Crystal record: Ti8Ta4CoNi3 (I4/mmm)

This crystal was built from Ti2TaFe (P4/mmm) by replacing Fe by Ni, then replacing 25% of the Ni by Co in an ordered pattern.

VASP relaxed the cell in r2SCAN, with PBE PAW potentials (Ti_sv, Co, Ni, Ta_pv), a 450 eV cutoff, Gaussian smearing of 0.1 eV. A copy was also relaxed with PBEsol (VASP) and the machine-learned potential MACE-MPA-0.

Computing times, on virtual CPUs of a shared Intel Xeon server
Method | k-points | One run
r2SCAN (VASP) | 6×6×6 | not given
r2SCAN (GPAW) | 6×6×6 | 26 min on 8 CPUs
PBEsol (VASP) | 6×6×6 | not given
MACE-MPA-0 | n/a | under 1 s on 1 CPU
One run is the wall time to compute the 16-atom cell from scratch, at fixed geometry with those k-points, plus any analysis of its bands, orbitals and charges, which differs between methods.

The properties listed below are for a state with no moment on Co or Ni. The density of states is a broadened average over interpolated bands, and can be 20% or more from the value at the Fermi level itself.

data_Ti8Ta4CoNi3
_symmetry_space_group_name_H-M 'I4/mmm'
_symmetry_Int_Tables_number 139
_cell_length_a 5.961
_cell_length_b 5.961
_cell_length_c 13.89
_cell_angle_alpha 90
_cell_angle_beta 90
_cell_angle_gamma 90
loop_
_atom_site_label
_atom_site_fract_x
_atom_site_fract_y
_atom_site_fract_z
Ti1 0.2512 0.2512 0.1092
Co1 0 0 0.5
Ni1 0 0.5 0
Ni2 0 0 0
Ta1 0 0 0.2501
Ta2 0 0.5 0.25

Method | Formation energy (eV/atom) | Volume per atom (Å³) | Bulk modulus (GPa) | Density of states within 0.4 eV of E_F (states/eV per atom)
r2SCAN | −0.163 | 15.43 | n/a | 0.94
PBEsol | −0.188 | 14.98 | n/a | 1.03
MACE-MPA-0 | −0.183 | 15.48 | 154 | n/a

It has no band gap in r2SCAN.

At 0 K, MACE-MPA-0 finds no imaginary vibration in a supercell of 64 atoms. Its r2SCAN energy of mixing from Ti2TaNi and Ti2TaCo in the P4/mmm structure is +3 meV/atom.